Relaxed structures: NiSi

A uniaxial stress strained NiSi along [010]. Positive strain is tensile. The atoms and the rest of the lattice relaxed, so that the only stress is the imposed one.

NiSi (Pmmn), -2.4% uniaxial strain along [010], relaxed in PBEsol (VASP):
{"group": "Pmmn", "origin": 2, "cell": {"a": 3.041, "b": 3.175, "c": 4.684}, "sites": [["Ni", "2a", 0.25, 0.25, 0.3434], ["Si", "2a", 0.25, 0.25, 0.8429]]}

NiSi (Pmmn), -1.2% uniaxial strain along [010], relaxed in PBEsol (VASP):
{"group": "Pmmn", "origin": 2, "cell": {"a": 3.0, "b": 3.214, "c": 4.689}, "sites": [["Ni", "2a", 0.25, 0.25, 0.3433], ["Si", "2a", 0.25, 0.25, 0.8428]]}

NiSi (Pmmn), -1.2% uniaxial strain along [010], relaxed in PBE (GPAW):
{"group": "Pmmn", "origin": 2, "cell": {"a": 3.074, "b": 3.238, "c": 4.721}, "sites": [["Ni", "2a", 0.25, 0.25, 0.3423], ["Si", "2a", 0.25, 0.25, 0.8431]]}

NiSi (Pmmn), +1.2% uniaxial strain along [010], relaxed in PBEsol (VASP):
{"group": "Pmmn", "origin": 2, "cell": {"a": 2.931, "b": 3.292, "c": 4.684}, "sites": [["Ni", "2a", 0.25, 0.25, 0.3431], ["Si", "2a", 0.25, 0.25, 0.8421]]}

NiSi (Pmmn), +2.4% uniaxial strain along [010], relaxed in PBEsol (VASP):
{"group": "Pmmn", "origin": 2, "cell": {"a": 2.896, "b": 3.331, "c": 4.684}, "sites": [["Ni", "2a", 0.25, 0.25, 0.3427], ["Si", "2a", 0.25, 0.25, 0.8415]]}

NiSi (Pmmn), +2.4% uniaxial strain along [010], relaxed in r2SCAN (VASP):
{"group": "Pmmn", "origin": 2, "cell": {"a": 2.893, "b": 3.339, "c": 4.677}, "sites": [["Ni", "2a", 0.25, 0.25, 0.3428], ["Si", "2a", 0.25, 0.25, 0.8427]]}

NiSi (Pmmn), +2.4% uniaxial strain along [010], other dimensions held, relaxed in PBEsol (VASP):
{"group": "Pmmn", "origin": 2, "cell": {"a": 2.966, "b": 3.331, "c": 4.686}, "sites": [["Ni", "2a", 0.25, 0.25, 0.3425], ["Si", "2a", 0.25, 0.25, 0.8415]]}

NiSi (Pmmn), +2.4% uniaxial strain along [010], other dimensions held, relaxed in PBE (GPAW):
{"group": "Pmmn", "origin": 2, "cell": {"a": 3.032, "b": 3.356, "c": 4.724}, "sites": [["Ni", "2a", 0.25, 0.25, 0.3416], ["Si", "2a", 0.25, 0.25, 0.842]]}
